Relaxed structures: HfNiSi

In HfNiSi, a fraction x of the Si atoms was replaced by Ge. Every composition used one cell of 12 atoms with 4 of these sites, and the atoms and the lattice relaxed.

Hf2Ni2SiGe (P-4m2), relaxed in PBE (VASP):
{"group": "P-4m2", "cell": {"a": 4.116, "c": 5.821}, "sites": [["Ge", "1d", 0, 0, 0.5], ["Hf", "1a", 0, 0, 0], ["Hf", "1c", 0.5, 0.5, 0.5], ["Ni", "2g", 0, 0.5, 0.2443], ["Si", "1b", 0.5, 0.5, 0]]}

HfNiGe (F-43m), relaxed in PBE (VASP):
{"group": "F-43m", "cell": {"a": 5.858}, "sites": [["Ge", "4d", 0.25, 0.25, 0.75], ["Hf", "4c", 0.25, 0.25, 0.25], ["Ni", "4a", 0, 0, 0]]}
